Ti2WGe2 (P4/mbm)

The starting structure is a calculated one from the Alexandria database (agm003023021).

Method
Structure relaxed by r2SCAN in our DFT code. Also run on that structure: the hybrid HSE06 (our DFT code). Relaxed separately: PBEsol (our DFT code) and the machine-learned potential PET-OMat-S.

Computing times, on virtual CPUs of a shared AMD EPYC server
Method | k-points | One run
r2SCAN (our DFT code) | 5×5×9 | 41 s on 1 CPU
r2SCAN (VASP) | 5×5×9 | not given
PBEsol (our DFT code) | 5×5×9 | 24 s on 1 CPU
r2SCAN+SOC (our DFT code) | 5×5×9 | 69 s on 2 CPUs
HSE06 (our DFT code) | 5×5×9 | 70 s on 6 CPUs
PET-OMat-S | n/a | under 1 s on 1 CPU
One run is the wall time to compute the 10-atom cell from scratch, at fixed geometry with those k-points, plus any analysis of its bands, orbitals and charges, which differs between methods.

HSE06 tends to make a metal's bands too wide and its moments too large, so a GGA is often nearer to measurement. The density of states is a broadened average over interpolated bands, and can be 20% or more from the value at the Fermi level itself.

Structure
The crystal is tetragonal (P4/mbm). Its primitive cell in POSCAR format:
Ti2WGe2
1.0
6.6358 0 0
0 6.6358 0
0 0 3.5149
Ti Ge W
4 4 2
Direct
0.1709 0.6709 0
0.8291 0.3291 0
0.3291 0.1709 0
0.6709 0.8291 0
0.3675 0.8675 0.5
0.6325 0.1325 0.5
0.1325 0.3675 0.5
0.8675 0.6325 0.5
0 0 0.5
0.5 0.5 0.5

Properties
Property | r2SCAN | HSE06 | PBEsol | PET-OMat-S
Formation energy (eV/atom) | −0.519 | n/a | −0.554 | −0.481
Volume per atom (Å³) | 15.48 | n/a | 15.18 | 15.72
Bulk modulus (GPa) | n/a | n/a | 180 | 165
Density of states at E_F (states/eV per atom) | 0.35 | 0.27 | 0.38 | n/a
Shear modulus (GPa) | n/a | n/a | 96 | 92
Debye temperature from elasticity (K) | n/a | n/a | 430 | 424
Highest phonon at Γ (cm⁻¹) | n/a | n/a | 346 | 329

It has no band gap in r2SCAN, and the states at the Fermi level are mainly Ti d and W d. It has none in HSE06 either.

Stability
At 0 K, PBEsol finds no imaginary vibration at the zone centre.